Relaxed structures: Na2H2OS

A uniaxial stress strained Na2H2OS along [001]. Positive strain is tensile. Indices refer to the conventional cell of the ordered crystal (Pm). The atoms and the rest of the lattice relaxed, so that the only stress is the imposed one.

Na2H2OS (Pm), unstable to distortion according to a learned potential, relaxed in LDA (GPAW):
{"group": "Pm", "cell": {"a": 3.474, "b": 3.788, "c": 5.977, "beta": 99.16}, "sites": [["H", "1a", 0.9466, 0, 0.3771], ["H", "1b", 0.8642, 0.5, 0.602], ["Na", "1a", 0.7823, 0, 0.865], ["Na", "1b", 0.3616, 0.5, 0.2304], ["O", "1a", 0.7979, 0, 0.2237], ["S", "1b", 0.2475, 0.5, 0.7018]]}

Na2H2OS (Pm), -0.8% uniaxial strain along [001], relaxed in LDA (GPAW):
{"group": "Pm", "cell": {"a": 3.484, "b": 3.801, "c": 5.928, "beta": 99.19}, "sites": [["H", "1a", 0.9476, 0, 0.3779], ["H", "1b", 0.8668, 0.5, 0.6008], ["Na", "1a", 0.782, 0, 0.8634], ["Na", "1b", 0.3625, 0.5, 0.23], ["O", "1a", 0.7929, 0, 0.2248], ["S", "1b", 0.2481, 0.5, 0.7032]]}

Na2H2OS (Pm), +0.8% uniaxial strain along [001], relaxed in LDA (GPAW):
{"group": "Pm", "cell": {"a": 3.465, "b": 3.777, "c": 6.023, "beta": 99.19}, "sites": [["H", "1a", 0.9468, 0, 0.3763], ["H", "1b", 0.8607, 0.5, 0.6034], ["Na", "1a", 0.7823, 0, 0.8665], ["Na", "1b", 0.3611, 0.5, 0.2308], ["O", "1a", 0.8028, 0, 0.2226], ["S", "1b", 0.2464, 0.5, 0.7004]]}

Na2H2OS (Pm), +1.6% uniaxial strain along [001], relaxed in LDA (GPAW):
{"group": "Pm", "cell": {"a": 3.458, "b": 3.763, "c": 6.071, "beta": 99.16}, "sites": [["H", "1a", 0.9454, 0, 0.3754], ["H", "1b", 0.8584, 0.5, 0.6043], ["Na", "1a", 0.7826, 0, 0.868], ["Na", "1b", 0.3601, 0.5, 0.2315], ["O", "1a", 0.8078, 0, 0.2216], ["S", "1b", 0.2457, 0.5, 0.6991]]}

Na2H2OS (Pm), +1.6% uniaxial strain along [001], other dimensions held, relaxed in LDA (GPAW):
{"group": "Pm", "cell": {"a": 3.476, "b": 3.788, "c": 6.071, "beta": 99.31}, "sites": [["H", "1a", 0.9443, 0, 0.3744], ["H", "1b", 0.8616, 0.5, 0.6046], ["Na", "1a", 0.7829, 0, 0.8674], ["Na", "1b", 0.3623, 0.5, 0.2315], ["O", "1a", 0.8024, 0, 0.2214], ["S", "1b", 0.2465, 0.5, 0.7008]]}
